Relaxed structures: FePt3

In FePt3, a fraction x of the Pt atoms was replaced by Pd. Every composition used one cell of 8 atoms with 6 of these sites, and the atoms and the lattice relaxed.

FePt3 (Pm-3m), spin-polarized, not the ground state, relaxed in r2SCAN+rVV10:
{"group": "Pm-3m", "cell": {"a": 3.875}, "sites": [["Fe", "1a", 0, 0, 0], ["Pt", "3c", 0, 0.5, 0.5]]}

FePt3 (Pm-3m), spin-polarized, not the ground state, relaxed in HSE12:
{"group": "Pm-3m", "cell": {"a": 3.889}, "sites": [["Fe", "1a", 0, 0, 0], ["Pt", "3c", 0, 0.5, 0.5]]}

FePdPt2 (P4/mmm), spin-polarized, relaxed in r2SCAN:
{"group": "P4/mmm", "cell": {"a": 3.887, "c": 3.864}, "sites": [["Fe", "1a", 0, 0, 0], ["Pd", "1c", 0.5, 0.5, 0], ["Pt", "2e", 0, 0.5, 0.5]]}

FePdPt2 (P4/mmm), spin-polarized, relaxed in HSE06:
{"group": "P4/mmm", "cell": {"a": 3.9, "c": 3.843}, "sites": [["Fe", "1a", 0, 0, 0], ["Pd", "1c", 0.5, 0.5, 0], ["Pt", "2e", 0, 0.5, 0.5]]}

FePd2Pt (P4/mmm), spin-polarized, relaxed in r2SCAN:
{"group": "P4/mmm", "cell": {"a": 3.847, "c": 3.913}, "sites": [["Fe", "1a", 0, 0, 0], ["Pd", "2e", 0, 0.5, 0.5], ["Pt", "1c", 0.5, 0.5, 0]]}

FePd2Pt (P4/mmm), spin-polarized, relaxed in r2SCAN+rVV10:
{"group": "P4/mmm", "cell": {"a": 3.832, "c": 3.897}, "sites": [["Fe", "1a", 0, 0, 0], ["Pd", "2e", 0, 0.5, 0.5], ["Pt", "1c", 0.5, 0.5, 0]]}

FePd2Pt (P4/mmm), spin-polarized, relaxed in HSE06:
{"group": "P4/mmm", "cell": {"a": 3.855, "c": 3.915}, "sites": [["Fe", "1a", 0, 0, 0], ["Pd", "2e", 0, 0.5, 0.5], ["Pt", "1c", 0.5, 0.5, 0]]}

FePd2Pt (P4/mmm), spin-polarized, relaxed in HSE12:
{"group": "P4/mmm", "cell": {"a": 3.855, "c": 3.911}, "sites": [["Fe", "1a", 0, 0, 0], ["Pd", "2e", 0, 0.5, 0.5], ["Pt", "1c", 0.5, 0.5, 0]]}

Fe2Pd5Pt (I4/mmm), spin-polarized, relaxed in r2SCAN:
{"group": "I4/mmm", "cell": {"a": 5.448, "c": 7.775}, "sites": [["Fe", "4c", 0, 0.5, 0], ["Pd", "2a", 0, 0, 0], ["Pd", "8f", 0.25, 0.25, 0.25], ["Pt", "2b", 0, 0, 0.5]]}

Fe2Pd5Pt (I4/mmm), spin-polarized, relaxed in HSE06:
{"group": "I4/mmm", "cell": {"a": 5.459, "c": 7.792}, "sites": [["Fe", "4c", 0, 0.5, 0], ["Pd", "2a", 0, 0, 0], ["Pd", "8f", 0.25, 0.25, 0.25], ["Pt", "2b", 0, 0, 0.5]]}

FePd3 (Pm-3m), spin-polarized, relaxed in HSE12:
{"group": "Pm-3m", "cell": {"a": 3.869}, "sites": [["Fe", "1a", 0, 0, 0], ["Pd", "3c", 0, 0.5, 0.5]]}
